Relaxed structures: CeO2

Films of CeO2 with (111) faces were cut to different thicknesses. Each has the bulk's composition, and bare surfaces. The in-plane lattice was held at the bulk's, and all atoms relaxed.

CeO2 (Fm-3m), relaxed in RPBE (VASP):
{"group": "Fm-3m", "cell": {"a": 5.506}, "sites": [["Ce", "4a", 0, 0, 0], ["O", "8c", 0.25, 0.25, 0.25]]}

CeO2 (Fm-3m), relaxed in revPBE+D3(BJ) (CP2K):
{"group": "Fm-3m", "cell": {"a": 5.449}, "sites": [["Ce", "4a", 0, 0, 0], ["O", "8c", 0.25, 0.25, 0.25]]}

The (111) surface of CeO2 (Fm-3m), 6.3 Å film, relaxed in PBE (GPAW):
6
Lattice="3.868 0 0 -1.934 3.3498 0 0 0 17.7317" pbc="T T F"
O 0 0 6.544
Ce 1.934 1.117 7.311
O 0 2.233 8.118
O 1.934 1.117 9.613
Ce 0 2.233 10.421
O 0 0 11.188

The (111) surface of CeO2 (Fm-3m), 6.3 Å film, relaxed in RPBE (VASP):
6
Lattice="3.8931 0 0 -1.9465 3.3715 0 0 0 17.7317" pbc="T T F"
O 0 0 6.523
Ce 1.947 1.124 7.3
O 0 2.248 8.112
O 1.947 1.124 9.619
Ce 0 2.248 10.431
O 0 0 11.209

The (111) surface of CeO2 (Fm-3m), 6.3 Å film, relaxed in r2SCAN (VASP):
6
Lattice="3.8436 0 0 -1.9218 3.3286 0 0 0 17.7317" pbc="T T F"
O 0 0 6.562
Ce 1.922 1.11 7.319
O 0 2.219 8.123
O 1.922 1.11 9.609
Ce 0 2.219 10.413
O 0 0 11.17

The (111) surface of CeO2 (Fm-3m), 6.3 Å film, relaxed in revPBE+D3(BJ) (CP2K):
6
Lattice="3.8528 0 0 -1.9264 3.3366 0 0 0 17.7317" pbc="T T F"
O 0 0 6.485
Ce 1.926 1.112 7.281
O 0 2.224 8.089
O 1.926 1.112 9.642
Ce 0 2.224 10.451
O 0 0 11.246
